Relaxed structures: HfSnS2Se2

Sheets with different numbers of (100) layers were taken from layered HfSnS2Se2, stacked as in the bulk. Indices refer to the conventional cell of the ordered crystal (C2/m). Each sheet stands free in vacuum, and its atoms and in-plane lattice relaxed.

A sheet of HfSnS2Se2 (C2/m), 1 layer, relaxed in PBE+D3(BJ) (GPAW):
6
Lattice="6.4911 0 0 0 3.6716 0 0 0 16.2619" pbc="T T F"
Se 2.203 0 6.486
S 5.374 1.836 6.69
Sn 0 0 8.131
Hf 3.246 1.836 8.131
S 1.117 1.836 9.572
Se 4.288 0 9.776

A sheet of HfSnS2Se2 (C2/m), 2 layers, relaxed in PBE+D3(BJ) (GPAW):
12
Lattice="6.4916 0 0 0 3.6654 0 0 0 22.2709" pbc="T T F"
Se 2.192 0 6.454
S 5.381 1.833 6.672
Sn 0 0 8.118
Hf 3.241 1.833 8.095
S 1.128 1.833 9.558
Se 4.279 0 9.737
Se 5.534 1.833 12.534
S 2.193 0 12.713
Hf 0.08 0 14.176
Sn 3.322 1.833 14.153
S 4.432 0 15.599
Se 1.129 1.833 15.817
